Crystal record: Ta4CuAu2 (Cmmm)

This crystal was modelled from Ta4Cu3 (P6/mmm) by replacing 66.7% of the Cu by Ni in an ordered pattern, then replacing Ni by Au.

Method
The geometry is from r2SCAN (500 eV cutoff) under symmetry constraints. Values from the hybrid HSE06, PBEsol and the machine-learned potential PET-OMat-S follow a separate relaxation.

Computing times, on virtual CPUs of a shared AMD EPYC server
Method | k-points | One run
r2SCAN | 9×9×8 | 91 s on 1 CPU
PBEsol | 9×9×8 | 68 s on 1 CPU
r2SCAN+rVV10 | 9×9×8 | 56 s on 1 CPU
HSE06 | 7×7×7 | 55 s on 6 CPUs
PET-OMat-S | n/a | under 1 s on 1 CPU
One run is the wall time to compute the 7-atom cell from scratch, at fixed geometry with those k-points, plus any analysis of its bands, orbitals and charges, which differs between methods.

HSE06 tends to make a metal's bands too wide and its moments too large, so a GGA is often nearer to measurement. The density of states is a broadened average over interpolated bands, and can be 20% or more from the value at the Fermi level itself.

Structure
data_Ta4CuAu2
_symmetry_space_group_name_H-M 'Cmmm'
_symmetry_Int_Tables_number 65
_cell_length_a 5.167
_cell_length_b 8.886
_cell_length_c 5.12
_cell_angle_alpha 90
_cell_angle_beta 90
_cell_angle_gamma 90
loop_
_atom_site_label
_atom_site_fract_x
_atom_site_fract_y
_atom_site_fract_z
Au1 0.25 0.25 0.5
Cu1 0 0.5 0.5
Ta1 0 0.3387 0
Ta2 0 0 0.2378

Properties
Formation energy (eV/atom): r2SCAN gives 0.038, HSE06 gives 0.052, PBEsol gives 0.019, PET-OMat-S gives 0.031
Volume per atom (Å³): r2SCAN gives 16.79, HSE06 gives 16.83, PBEsol gives 16.51, PET-OMat-S gives 17.05
Bulk modulus (GPa): HSE06 gives 209, PBEsol gives 217, PET-OMat-S gives 192
Density of states at E_F (states/eV per atom): r2SCAN gives 0.71, HSE06 gives 0.52, PBEsol gives 0.76
Shear modulus (GPa): HSE06 gives 102, PBEsol gives 96, PET-OMat-S gives 76
Debye temperature from elasticity (K): HSE06 gives 321, PBEsol gives 310, PET-OMat-S gives 279

It has no band gap in r2SCAN. It has none in HSE06 either. The force field EAM disagrees on the shear modulus, giving 39 GPa.

Stability
At 0 K, r2SCAN finds no imaginary vibration at the zone centre. In r2SCAN it is unstable against its elements.